Relaxed structures: RbKAl2H8

In RbKAl2H8, a fraction x of the Al atoms was replaced by Ga. Every composition used one cell of 24 atoms with 4 of these sites, and the atoms and the lattice relaxed.

RbKAl2H8 (Cmmm), relaxed in PBEsol (GPAW):
{"group": "Cmmm", "cell": {"a": 7.086, "b": 7.119, "c": 5.592}, "sites": [["Al", "4e", 0.25, 0.25, 0], ["H", "4g", 0.2087, 0.5, 0], ["H", "4i", 0, 0.2071, 0], ["H", "8m", 0.25, 0.25, 0.2998], ["K", "2c", 0, 0.5, 0.5], ["Rb", "2d", 0, 0, 0.5]]}

RbKAlGaH8 (P2/m), relaxed in PBEsol (GPAW):
{"group": "P2/m", "cell": {"a": 5.128, "b": 5.431, "c": 5.136, "beta": 90.29}, "sites": [["Al", "1g", 0.5, 0, 0.5], ["Ga", "1a", 0, 0, 0], ["H", "2i", 0, 0.3085, 0], ["H", "2l", 0.5, 0.3077, 0.5], ["H", "2m", 0.2172, 0, 0.7107], ["H", "2m", 0.2909, 0, 0.2155], ["K", "1f", 0, 0.5, 0.5], ["Rb", "1e", 0.5, 0.5, 0]]}

RbKGa2H8 (Cmmm), relaxed in PBEsol (GPAW):
{"group": "Cmmm", "cell": {"a": 7.449, "b": 7.455, "c": 5.224}, "sites": [["Ga", "4e", 0.25, 0.25, 0], ["H", "4g", 0.247, 0.5, 0], ["H", "4i", 0, 0.2451, 0], ["H", "8m", 0.25, 0.25, 0.3201], ["K", "2c", 0, 0.5, 0.5], ["Rb", "2d", 0, 0, 0.5]]}
